Relaxed structures: Ni4Mo3WO16

In Ni4Mo3WO16, every O atom was replaced by S or Se. Each began in the structure of Ni4Mo3WO16, and the atoms and the lattice relaxed within its symmetry.

Ni4Mo3WO16 (C2), spin-polarized, relaxed in r2SCAN (VASP):
{"group": "C2", "cell": {"a": 9.148, "b": 11.331, "c": 6.653, "beta": 132.81}, "sites": [["Mo", "2b", 0, 0.9687, 0.5], ["Mo", "4c", 0.25, 0.2824, 0.0036], ["Ni", "2a", 0, 0.0454, 0], ["Ni", "2a", 0, 0.5463, 0], ["Ni", "4c", 0.2497, 0.7035, 0.4994], ["O", "4c", 0.0416, 0.1856, 0.843], ["O", "4c", 0.0419, 0.6862, 0.8436], ["O", "4c", 0.0475, 0.9298, 0.8162], ["O", "4c", 0.0485, 0.4297, 0.8214], ["O", "4c", 0.2007, 0.3209, 0.6816], ["O", "4c", 0.2021, 0.82, 0.6811], ["O", "4c", 0.208, 0.5646, 0.656], ["O", "4c", 0.2083, 0.0652, 0.6579], ["W", "2b", 0, 0.464, 0.5]]}

Ni4Mo3WO16 (C2), spin-polarized, relaxed in PBEsol (VASP):
{"group": "C2", "cell": {"a": 9.026, "b": 11.225, "c": 6.613, "beta": 132.56}, "sites": [["Mo", "2a", 0, 0.7167, 0], ["Mo", "4c", 0.2496, 0.5343, 0.496], ["Ni", "2b", 0, 0.2988, 0.5], ["Ni", "2b", 0, 0.7976, 0.5], ["Ni", "4c", 0.25, 0.9516, 0.0004], ["O", "4c", 0.039, 0.4354, 0.3409], ["O", "4c", 0.0392, 0.9351, 0.3411], ["O", "4c", 0.0482, 0.6806, 0.3206], ["O", "4c", 0.0486, 0.1803, 0.3245], ["O", "4c", 0.2009, 0.07, 0.1783], ["O", "4c", 0.2015, 0.5693, 0.177], ["O", "4c", 0.2106, 0.3151, 0.1585], ["O", "4c", 0.211, 0.8157, 0.1599], ["W", "2a", 0, 0.2122, 0]]}

Ni4Mo3WO16 (C2), spin-polarized, relaxed in BEEF-vdW (VASP):
{"group": "C2", "cell": {"a": 9.25, "b": 11.517, "c": 6.731, "beta": 132.83}, "sites": [["Mo", "2a", 0, 0.719, 0], ["Mo", "4c", 0.2499, 0.0322, 0.5035], ["Ni", "2b", 0, 0.2957, 0.5], ["Ni", "2b", 0, 0.7948, 0.5], ["Ni", "4c", 0.2496, 0.4538, 0.9994], ["O", "4c", 0.0427, 0.9362, 0.3436], ["O", "4c", 0.043, 0.437, 0.3441], ["O", "4c", 0.0471, 0.6801, 0.3141], ["O", "4c", 0.0481, 0.1799, 0.3194], ["O", "4c", 0.2007, 0.071, 0.1831], ["O", "4c", 0.2026, 0.5697, 0.1833], ["O", "4c", 0.2069, 0.3138, 0.1554], ["O", "4c", 0.2073, 0.8147, 0.1573], ["W", "2a", 0, 0.2139, 0]]}

Ni4Mo3WS16 (C2), relaxed in PBEsol (VASP):
{"group": "C2", "cell": {"a": 9.995, "b": 13.048, "c": 7.594, "beta": 130.13}, "sites": [["Mo", "2b", 0, 0.8243, 0.5], ["Mo", "4c", 0.2334, 0.9395, 0.9534], ["Ni", "2a", 0, 0.1925, 0], ["Ni", "2a", 0, 0.6921, 0], ["Ni", "4c", 0.224, 0.5586, 0.4964], ["S", "4c", 0.0042, 0.6779, 0.305], ["S", "4c", 0.0352, 0.4261, 0.31], ["S", "4c", 0.0486, 0.1719, 0.3327], ["S", "4c", 0.0685, 0.9331, 0.3201], ["S", "4c", 0.1931, 0.3212, 0.1951], ["S", "4c", 0.2038, 0.8177, 0.1708], ["S", "4c", 0.2121, 0.5702, 0.1908], ["S", "4c", 0.2367, 0.0799, 0.174], ["W", "2b", 0, 0.2987, 0.5]]}

Ni4Mo3WS16 (C2), relaxed in BEEF-vdW (VASP):
{"group": "C2", "cell": {"a": 10.328, "b": 13.375, "c": 7.775, "beta": 130.7}, "sites": [["Mo", "2b", 0, 0.8236, 0.5], ["Mo", "4c", 0.2324, 0.9414, 0.95], ["Ni", "2a", 0, 0.1913, 0], ["Ni", "2a", 0, 0.6932, 0], ["Ni", "4c", 0.2252, 0.5586, 0.4972], ["S", "4c", 0.0121, 0.6803, 0.3108], ["S", "4c", 0.0299, 0.4274, 0.3131], ["S", "4c", 0.0528, 0.1749, 0.3386], ["S", "4c", 0.0642, 0.9335, 0.324], ["S", "4c", 0.1974, 0.3206, 0.1912], ["S", "4c", 0.2072, 0.5672, 0.1855], ["S", "4c", 0.2089, 0.8163, 0.168], ["S", "4c", 0.2267, 0.0774, 0.1676], ["W", "2b", 0, 0.2964, 0.5]]}

Ni4Mo3WSe16 (C2), unstable to distortion according to a learned potential, relaxed in PBEsol (VASP):
{"group": "C2", "cell": {"a": 10.669, "b": 13.727, "c": 7.919, "beta": 130.49}, "sites": [["Mo", "2a", 0, 0.5725, 0], ["Mo", "4c", 0.2457, 0.6796, 0.4892], ["Ni", "2b", 0, 0.4366, 0.5], ["Ni", "2b", 0, 0.9378, 0.5], ["Ni", "4c", 0.2468, 0.3127, 0.0003], ["Se", "4c", 0.0179, 0.4267, 0.8149], ["Se", "4c", 0.0204, 0.9255, 0.8171], ["Se", "4c", 0.0517, 0.1831, 0.812], ["Se", "4c", 0.0572, 0.6842, 0.8138], ["Se", "4c", 0.195, 0.0666, 0.6897], ["Se", "4c", 0.1962, 0.566, 0.6845], ["Se", "4c", 0.2285, 0.3229, 0.6855], ["Se", "4c", 0.2299, 0.8247, 0.6813], ["W", "2a", 0, 0.0689, 0]]}

Ni4Mo3WSe16 (C2), unstable to distortion according to a learned potential, relaxed in BEEF-vdW (VASP):
{"group": "C2", "cell": {"a": 10.842, "b": 14.168, "c": 8.191, "beta": 130.37}, "sites": [["Mo", "2a", 0, 0.5765, 0], ["Mo", "4c", 0.2288, 0.6884, 0.4435], ["Ni", "2b", 0, 0.4422, 0.5], ["Ni", "2b", 0, 0.9402, 0.5], ["Ni", "4c", 0.2244, 0.31, 0.9962], ["Se", "4c", 0.0102, 0.4306, 0.8092], ["Se", "4c", 0.0288, 0.1764, 0.8076], ["Se", "4c", 0.0456, 0.9227, 0.8342], ["Se", "4c", 0.0685, 0.6829, 0.8228], ["Se", "4c", 0.196, 0.0706, 0.6968], ["Se", "4c", 0.2083, 0.5678, 0.6683], ["Se", "4c", 0.2137, 0.3195, 0.6897], ["Se", "4c", 0.23, 0.8274, 0.6693], ["W", "2a", 0, 0.0487, 0]]}
